Crystal record: Ag2GeSSe2 (Cmc21)

Ag2GeSSe2 was modelled from Cu2GeSSe2 (Cmc21) by replacing Cu by Ag.

Method
Structure relaxed by r2SCAN in our DFT code. Relaxed separately: the hybrid HSE06 (our DFT code), PBEsol (our DFT code) and the machine-learned potential PET-OMat-S.

Computing times, on virtual CPUs of a shared Intel Xeon server
Method | k-points | One run
r2SCAN (our DFT code) | 6×6×6 | 3.7 min on 2 CPUs
PBEsol (our DFT code) | 6×6×6 | 2.3 min on 2 CPUs
mBEEF (VASP) | 6×6×6 | not given
HSE06 (our DFT code) | 6×6×6 | 2.9 min on 16 CPUs
PET-OMat-S | n/a | under 1 s on 1 CPU
One run is the wall time to compute the 12-atom cell from scratch, at fixed geometry with those k-points, plus any analysis of its bands, orbitals and charges, which differs between methods.

The formation energy's elemental references include the S8 molecule. The density of states is a broadened average over interpolated bands, and can be 20% or more from the value at the Fermi level itself.

Structure
The crystal is orthorhombic (Cmc21). Its primitive cell in POSCAR format:
Ag2GeSSe2
1.0
6.143 -3.6154 0
6.143 3.6154 0
0 0 6.5942
S Ag Ge Se
2 4 2 4
Direct
0.3648 0.6352 0.1608
0.6352 0.3648 0.6608
0.2963 0.9871 0.9984
0.7037 0.0129 0.4984
0.0129 0.7037 0.9984
0.9871 0.2963 0.4984
0.3441 0.6559 0.5205
0.6559 0.3441 0.0205
0.3554 0.9661 0.6038
0.6446 0.0339 0.1038
0.0339 0.6446 0.6038
0.9661 0.3554 0.1038

Stability
At 0 K, PBEsol finds no imaginary vibration at the zone centre.

Properties
Property | r2SCAN | HSE06 | PBEsol | PET-OMat-S
Band gap (eV) | 0.48 | 1.12 | 0.00 | n/a
Formation energy (eV/atom) | −0.254 | −0.284 | −0.172 | −0.202
Volume per atom (Å³) | 24.41 | 24.77 | 23.60 | 25.16
Bulk modulus (GPa) | n/a | n/a | 54 | 44
Density of states within 0.4 eV of E_F (states/eV per atom) | n/a | n/a | 0.11 | n/a
Shear modulus (GPa) | n/a | n/a | 15 | 13
Debye temperature from elasticity (K) | n/a | n/a | 190 | 178
Highest phonon at Γ (cm⁻¹) | n/a | n/a | 324 | 310

In r2SCAN the gap is indirect; the valence edge is mainly Se p and Ag d.